NbMo7 (Im-3m)

This crystal was built from Nb (Im-3m) by replacing 87.5% of the Nb by Ta in an ordered pattern, then replacing Ta by Ag, then replacing Ag by Mo.

The geometry is from PBE (GPAW, 550 eV cutoff) under symmetry constraints. Values from the machine-learned potential MACE-MPA-0 follow a separate relaxation.

Computing times, on virtual CPUs of a shared server
Method | k-points | One run
PBE (GPAW) | 8×8×8 | 3.1 min on 2 CPUs
MACE-MPA-0 | n/a | under 1 s on 1 CPU
One run is the wall time to compute the 8-atom cell from scratch, at fixed geometry with those k-points, plus any analysis of its bands, orbitals and charges, which differs between methods.

The density of states is a broadened average over interpolated bands, and can be 20% or more from the value at the Fermi level itself.

data_NbMo7
_symmetry_space_group_name_H-M 'Im-3m'
_symmetry_Int_Tables_number 229
_cell_length_a 6.348
_cell_length_b 6.348
_cell_length_c 6.348
_cell_angle_alpha 90
_cell_angle_beta 90
_cell_angle_gamma 90
loop_
_atom_site_label
_atom_site_fract_x
_atom_site_fract_y
_atom_site_fract_z
Mo1 0.25 0.25 0.25
Mo2 0 0 0.5
Nb1 0 0 0

At 0 K, MACE-MPA-0 finds no imaginary vibration in a supercell of 64 atoms.

Property | Method and value
Formation energy (eV/atom) | PBE gives −0.050, MACE-MPA-0 gives −0.047
Volume per atom (Å³) | PBE gives 15.99, MACE-MPA-0 gives 16.02
Bulk modulus (GPa) | MACE-MPA-0 gives 297
Density of states at E_F (states/eV per atom) | PBE gives 0.58

It has no band gap in PBE, and the states at the Fermi level are mainly Mo d.